Relaxed structures: NbAu2

In NbAu2, one Nb atom in 9 was replaced by Ti, Mo or Ta. All runs used one cell of 27 atoms, in which the atoms and the lattice relaxed.

NbAu2 (P6/mmm), relaxed in SG4 (VASP):
{"group": "P6/mmm", "cell": {"a": 4.614, "c": 2.726}, "sites": [["Au", "2d", "1/3", "2/3", 0.5], ["Nb", "1a", 0, 0, 0]]}

Ti substituting for Nb in NbAu2 (P6/mmm), 1 in 9, relaxed in r2SCAN (our DFT code):
{"group": "P6/mmm", "cell": {"a": 8.07, "c": 8.221}, "sites": [["Au", "6k", 0, 0.3336, 0.5], ["Au", "12n", 0, 0.3329, 0.1665], ["Nb", "2c", "1/3", "2/3", 0], ["Nb", "2e", 0, 0, 0.3376], ["Nb", "4h", "1/3", "2/3", 0.3321], ["Ti", "1a", 0, 0, 0]]}

Ti substituting for Nb in NbAu2 (P6/mmm), 1 in 9, relaxed in PBEsol (our DFT code):
{"group": "P6/mmm", "cell": {"a": 8.002, "c": 8.174}, "sites": [["Au", "6k", 0, 0.3335, 0.5], ["Au", "12n", 0, 0.333, 0.1665], ["Nb", "2c", "1/3", "2/3", 0], ["Nb", "2e", 0, 0, 0.3364], ["Nb", "4h", "1/3", "2/3", 0.3323], ["Ti", "1a", 0, 0, 0]]}

Ti substituting for Nb in NbAu2 (P6/mmm), 1 in 9, relaxed in SG4 (VASP):
{"group": "P6/mmm", "cell": {"a": 7.987, "c": 8.168}, "sites": [["Au", "6k", 0, 0.3335, 0.5], ["Au", "12n", 0, 0.3331, 0.1665], ["Nb", "2c", "1/3", "2/3", 0], ["Nb", "2e", 0, 0, 0.3362], ["Nb", "4h", "1/3", "2/3", 0.3324], ["Ti", "1a", 0, 0, 0]]}

Ti substituting for Nb in NbAu2 (P6/mmm), 1 in 9, relaxed in HSE06 (our DFT code):
{"group": "P6/mmm", "cell": {"a": 8.066, "c": 8.172}, "sites": [["Au", "6k", 0, 0.3336, 0.5], ["Au", "12n", 0, 0.333, 0.1666], ["Nb", "2c", "1/3", "2/3", 0], ["Nb", "2e", 0, 0, 0.3381], ["Nb", "4h", "1/3", "2/3", 0.3319], ["Ti", "1a", 0, 0, 0]]}

Mo substituting for Nb in NbAu2 (P6/mmm), 1 in 9, relaxed in r2SCAN (our DFT code):
{"group": "P6/mmm", "cell": {"a": 8.067, "c": 8.22}, "sites": [["Au", "6k", 0, 0.3331, 0.5], ["Au", "12n", 0, 0.333, 0.1661], ["Mo", "1a", 0, 0, 0], ["Nb", "2c", "1/3", "2/3", 0], ["Nb", "2e", 0, 0, 0.3268], ["Nb", "4h", "1/3", "2/3", 0.3355]]}

Mo substituting for Nb in NbAu2 (P6/mmm), 1 in 9, relaxed in PBEsol (our DFT code):
{"group": "P6/mmm", "cell": {"a": 8.0, "c": 8.174}, "sites": [["Au", "6k", 0, 0.3331, 0.5], ["Au", "12n", 0, 0.3331, 0.1661], ["Mo", "1a", 0, 0, 0], ["Nb", "2c", "1/3", "2/3", 0], ["Nb", "2e", 0, 0, 0.3269], ["Nb", "4h", "1/3", "2/3", 0.3354]]}

Mo substituting for Nb in NbAu2 (P6/mmm), 1 in 9, relaxed in SG4 (VASP):
{"group": "P6/mmm", "cell": {"a": 7.984, "c": 8.168}, "sites": [["Au", "6k", 0, 0.3331, 0.5], ["Au", "12n", 0, 0.3331, 0.1661], ["Mo", "1a", 0, 0, 0], ["Nb", "2c", "1/3", "2/3", 0], ["Nb", "2e", 0, 0, 0.3272], ["Nb", "4h", "1/3", "2/3", 0.3352]]}

Mo substituting for Nb in NbAu2 (P6/mmm), 1 in 9, relaxed in HSE06 (our DFT code):
{"group": "P6/mmm", "cell": {"a": 8.06, "c": 8.175}, "sites": [["Au", "6k", 0, 0.333, 0.5], ["Au", "12n", 0, 0.333, 0.1661], ["Mo", "1a", 0, 0, 0], ["Nb", "2c", "1/3", "2/3", 0], ["Nb", "2e", 0, 0, 0.3268], ["Nb", "4h", "1/3", "2/3", 0.3357]]}

Ta substituting for Nb in NbAu2 (P6/mmm), 1 in 9, relaxed in r2SCAN (our DFT code):
{"group": "P6/mmm", "cell": {"a": 8.071, "c": 8.232}, "sites": [["Au", "6k", 0, 0.3334, 0.5], ["Au", "12n", 0, 0.3332, 0.1665], ["Nb", "2c", "1/3", "2/3", 0], ["Nb", "2e", 0, 0, 0.3349], ["Nb", "4h", "1/3", "2/3", 0.3329], ["Ta", "1a", 0, 0, 0]]}

Ta substituting for Nb in NbAu2 (P6/mmm), 1 in 9, relaxed in PBEsol (our DFT code):
{"group": "P6/mmm", "cell": {"a": 8.004, "c": 8.187}, "sites": [["Au", "6k", 0, 0.3334, 0.5], ["Au", "12n", 0, 0.3333, 0.1666], ["Nb", "2c", "1/3", "2/3", 0], ["Nb", "2e", 0, 0, 0.3351], ["Nb", "4h", "1/3", "2/3", 0.3329], ["Ta", "1a", 0, 0, 0]]}

Ta substituting for Nb in NbAu2 (P6/mmm), 1 in 9, relaxed in SG4 (VASP):
{"group": "P6/mmm", "cell": {"a": 7.99, "c": 8.18}, "sites": [["Au", "6k", 0, 0.3334, 0.5], ["Au", "12n", 0, 0.3333, 0.1666], ["Nb", "2c", "1/3", "2/3", 0], ["Nb", "2e", 0, 0, 0.3349], ["Nb", "4h", "1/3", "2/3", 0.3329], ["Ta", "1a", 0, 0, 0]]}

Ta substituting for Nb in NbAu2 (P6/mmm), 1 in 9, relaxed in HSE06 (our DFT code):
{"group": "P6/mmm", "cell": {"a": 8.065, "c": 8.191}, "sites": [["Au", "6k", 0, 0.3334, 0.5], ["Au", "12n", 0, 0.3332, 0.1666], ["Nb", "2c", "1/3", "2/3", 0], ["Nb", "2e", 0, 0, 0.3358], ["Nb", "4h", "1/3", "2/3", 0.3328], ["Ta", "1a", 0, 0, 0]]}
